Relaxed structures: Ca3ScNSb2

A uniaxial stress strained Ca3ScNSb2 along [010]. Positive strain is tensile. Indices refer to the conventional cell of the ordered crystal (Immm). On the tetragonal axes of the simpler crystal in which Ca and Sc aren't told apart, [010] is of the type <100>. The atoms and the rest of the lattice relaxed, so that the only stress is the imposed one.

Ca3ScNSb2 (Immm), relaxed in HSE06 (VASP):
{"group": "Immm", "cell": {"a": 4.497, "b": 4.717, "c": 16.02}, "sites": [["Ca", "2a", 0, 0, 0], ["Ca", "4j", 0, 0.5, 0.1608], ["N", "2d", 0, 0.5, 0], ["Sb", "4j", 0, 0.5, 0.363], ["Sc", "2c", 0, 0, 0.5]]}

Ca3ScNSb2 (Immm), relaxed in BEEF-vdW (VASP):
{"group": "Immm", "cell": {"a": 4.535, "b": 4.752, "c": 16.135}, "sites": [["Ca", "2a", 0, 0, 0], ["Ca", "4j", 0, 0.5, 0.1596], ["N", "2d", 0, 0.5, 0], ["Sb", "4j", 0, 0.5, 0.3624], ["Sc", "2c", 0, 0, 0.5]]}

Ca3ScNSb2 (Immm), -0.5% uniaxial strain along [010], relaxed in HSE06 (VASP):
{"group": "Immm", "cell": {"a": 4.502, "b": 4.694, "c": 16.028}, "sites": [["Ca", "2a", 0, 0, 0], ["Ca", "4j", 0, 0.5, 0.1609], ["N", "2d", 0, 0.5, 0], ["Sb", "4j", 0, 0.5, 0.363], ["Sc", "2c", 0, 0, 0.5]]}

Ca3ScNSb2 (Immm), -0.5% uniaxial strain along [010], relaxed in PBEsol (VASP):
{"group": "Immm", "cell": {"a": 4.47, "b": 4.651, "c": 15.839}, "sites": [["Ca", "2a", 0, 0, 0], ["Ca", "4j", 0, 0.5, 0.1605], ["N", "2d", 0, 0.5, 0], ["Sb", "4j", 0, 0.5, 0.3627], ["Sc", "2c", 0, 0, 0.5]]}

Ca3ScNSb2 (Immm), -0.5% uniaxial strain along [010], relaxed in r2SCAN (VASP):
{"group": "Immm", "cell": {"a": 4.52, "b": 4.698, "c": 16.024}, "sites": [["Ca", "2a", 0, 0, 0], ["Ca", "4j", 0, 0.5, 0.1607], ["N", "2d", 0, 0.5, 0], ["Sb", "4j", 0, 0.5, 0.3629], ["Sc", "2c", 0, 0, 0.5]]}

Ca3ScNSb2 (Immm), -0.5% uniaxial strain along [010], relaxed in BEEF-vdW (VASP):
{"group": "Immm", "cell": {"a": 4.541, "b": 4.728, "c": 16.142}, "sites": [["Ca", "2a", 0, 0, 0], ["Ca", "4j", 0, 0.5, 0.1597], ["N", "2d", 0, 0.5, 0], ["Sb", "4j", 0, 0.5, 0.3625], ["Sc", "2c", 0, 0, 0.5]]}

Ca3ScNSb2 (Immm), +0.5% uniaxial strain along [010], relaxed in HSE06 (VASP):
{"group": "Immm", "cell": {"a": 4.492, "b": 4.741, "c": 16.012}, "sites": [["Ca", "2a", 0, 0, 0], ["Ca", "4j", 0, 0.5, 0.1608], ["N", "2d", 0, 0.5, 0], ["Sb", "4j", 0, 0.5, 0.3629], ["Sc", "2c", 0, 0, 0.5]]}

Ca3ScNSb2 (Immm), +0.5% uniaxial strain along [010], relaxed in PBEsol (VASP):
{"group": "Immm", "cell": {"a": 4.459, "b": 4.698, "c": 15.824}, "sites": [["Ca", "2a", 0, 0, 0], ["Ca", "4j", 0, 0.5, 0.1604], ["N", "2d", 0, 0.5, 0], ["Sb", "4j", 0, 0.5, 0.3626], ["Sc", "2c", 0, 0, 0.5]]}

Ca3ScNSb2 (Immm), +0.5% uniaxial strain along [010], relaxed in r2SCAN (VASP):
{"group": "Immm", "cell": {"a": 4.509, "b": 4.745, "c": 16.009}, "sites": [["Ca", "2a", 0, 0, 0], ["Ca", "4j", 0, 0.5, 0.1607], ["N", "2d", 0, 0.5, 0], ["Sb", "4j", 0, 0.5, 0.3628], ["Sc", "2c", 0, 0, 0.5]]}

Ca3ScNSb2 (Immm), +0.5% uniaxial strain along [010], relaxed in BEEF-vdW (VASP):
{"group": "Immm", "cell": {"a": 4.529, "b": 4.775, "c": 16.127}, "sites": [["Ca", "2a", 0, 0, 0], ["Ca", "4j", 0, 0.5, 0.1596], ["N", "2d", 0, 0.5, 0], ["Sb", "4j", 0, 0.5, 0.3624], ["Sc", "2c", 0, 0, 0.5]]}

Ca3ScNSb2 (Immm), +1% uniaxial strain along [010], relaxed in HSE06 (VASP):
{"group": "Immm", "cell": {"a": 4.487, "b": 4.765, "c": 16.005}, "sites": [["Ca", "2a", 0, 0, 0], ["Ca", "4j", 0, 0.5, 0.1608], ["N", "2d", 0, 0.5, 0], ["Sb", "4j", 0, 0.5, 0.3629], ["Sc", "2c", 0, 0, 0.5]]}

Ca3ScNSb2 (Immm), +1% uniaxial strain along [010], relaxed in PBEsol (VASP):
{"group": "Immm", "cell": {"a": 4.454, "b": 4.721, "c": 15.816}, "sites": [["Ca", "2a", 0, 0, 0], ["Ca", "4j", 0, 0.5, 0.1603], ["N", "2d", 0, 0.5, 0], ["Sb", "4j", 0, 0.5, 0.3626], ["Sc", "2c", 0, 0, 0.5]]}

Ca3ScNSb2 (Immm), +1% uniaxial strain along [010], relaxed in r2SCAN (VASP):
{"group": "Immm", "cell": {"a": 4.503, "b": 4.768, "c": 16.001}, "sites": [["Ca", "2a", 0, 0, 0], ["Ca", "4j", 0, 0.5, 0.1606], ["N", "2d", 0, 0.5, 0], ["Sb", "4j", 0, 0.5, 0.3627], ["Sc", "2c", 0, 0, 0.5]]}

Ca3ScNSb2 (Immm), +1% uniaxial strain along [010], relaxed in BEEF-vdW (VASP):
{"group": "Immm", "cell": {"a": 4.524, "b": 4.799, "c": 16.12}, "sites": [["Ca", "2a", 0, 0, 0], ["Ca", "4j", 0, 0.5, 0.1596], ["N", "2d", 0, 0.5, 0], ["Sb", "4j", 0, 0.5, 0.3623], ["Sc", "2c", 0, 0, 0.5]]}

Ca3ScNSb2 (Immm), +1% uniaxial strain along [010], other dimensions held, relaxed in HSE06 (VASP):
{"group": "Immm", "cell": {"a": 4.497, "b": 4.765, "c": 16.02}, "sites": [["Ca", "2a", 0, 0, 0], ["Ca", "4j", 0, 0.5, 0.1606], ["N", "2d", 0, 0.5, 0], ["Sb", "4j", 0, 0.5, 0.363], ["Sc", "2c", 0, 0, 0.5]]}

Ca3ScNSb2 (Immm), +1% uniaxial strain along [010], other dimensions held, relaxed in PBEsol (VASP):
{"group": "Immm", "cell": {"a": 4.465, "b": 4.721, "c": 15.831}, "sites": [["Ca", "2a", 0, 0, 0], ["Ca", "4j", 0, 0.5, 0.1602], ["N", "2d", 0, 0.5, 0], ["Sb", "4j", 0, 0.5, 0.3627], ["Sc", "2c", 0, 0, 0.5]]}

Ca3ScNSb2 (Immm), +1% uniaxial strain along [010], other dimensions held, relaxed in r2SCAN (VASP):
{"group": "Immm", "cell": {"a": 4.514, "b": 4.768, "c": 16.016}, "sites": [["Ca", "2a", 0, 0, 0], ["Ca", "4j", 0, 0.5, 0.1605], ["N", "2d", 0, 0.5, 0], ["Sb", "4j", 0, 0.5, 0.3628], ["Sc", "2c", 0, 0, 0.5]]}

Ca3ScNSb2 (Immm), +1% uniaxial strain along [010], other dimensions held, relaxed in BEEF-vdW (VASP):
{"group": "Immm", "cell": {"a": 4.535, "b": 4.799, "c": 16.135}, "sites": [["Ca", "2a", 0, 0, 0], ["Ca", "4j", 0, 0.5, 0.1594], ["N", "2d", 0, 0.5, 0], ["Sb", "4j", 0, 0.5, 0.3624], ["Sc", "2c", 0, 0, 0.5]]}
